Relaxed structures: Co3NiSi8

Hydrostatic pressure was applied to Co3NiSi8. The atoms and the lattice relaxed at each pressure.

Co3NiSi8 (Cmmm), at 5 GPa, relaxed in PBEsol (VASP):
{"group": "Cmmm", "cell": {"a": 7.457, "b": 10.567, "c": 3.732}, "sites": [["Co", "2c", 0, 0.5, 0.5], ["Co", "4e", 0.25, 0.25, 0], ["Ni", "2d", 0, 0, 0.5], ["Si", "4i", 0, 0.1275, 0], ["Si", "4i", 0, 0.3757, 0], ["Si", "8q", 0.2467, 0.3739, 0.5]]}

Co3NiSi8 (Cmmm), at 10 GPa, relaxed in PBEsol (VASP):
{"group": "Cmmm", "cell": {"a": 7.402, "b": 10.488, "c": 3.704}, "sites": [["Co", "2c", 0, 0.5, 0.5], ["Co", "4e", 0.25, 0.25, 0], ["Ni", "2d", 0, 0, 0.5], ["Si", "4i", 0, 0.1274, 0], ["Si", "4i", 0, 0.3757, 0], ["Si", "8q", 0.2468, 0.3739, 0.5]]}

Co3NiSi8 (Cmmm), at 15 GPa, relaxed in PBEsol (VASP):
{"group": "Cmmm", "cell": {"a": 7.347, "b": 10.418, "c": 3.682}, "sites": [["Co", "2c", 0, 0.5, 0.5], ["Co", "4e", 0.25, 0.25, 0], ["Ni", "2d", 0, 0, 0.5], ["Si", "4i", 0, 0.1272, 0], ["Si", "4i", 0, 0.3758, 0], ["Si", "8q", 0.247, 0.3738, 0.5]]}
